Relaxed structures: InGaSe2

Biaxial strain was applied to InGaSe2 in the (0001) plane. Positive strain is tensile. Indices refer to the conventional cell of the ordered crystal (R3m). The atoms and the rest of the lattice relaxed, so that the only stress is the imposed one.

InGaSe2 (R3m), -1% biaxial strain in the (0001) plane, relaxed in PBE+D3(BJ) (GPAW):
{"group": "R3m", "cell": {"a": 3.855, "c": 24.506}, "sites": [["Ga", "3a", 0, 0, 0.8882], ["In", "3a", 0, 0, 0.9949], ["Se", "3a", 0, 0, 0.1746], ["Se", "3a", 0, 0, 0.3847]]}

InGaSe2 (R3m), +2% biaxial strain in the (0001) plane, other dimensions held, relaxed in PBE+D3(BJ) (GPAW):
{"group": "R3m", "cell": {"a": 3.971, "c": 24.345}, "sites": [["Ga", "3a", 0, 0, 0.8877], ["In", "3a", 0, 0, 0.9956], ["Se", "3a", 0, 0, 0.1758], ["Se", "3a", 0, 0, 0.3831]]}
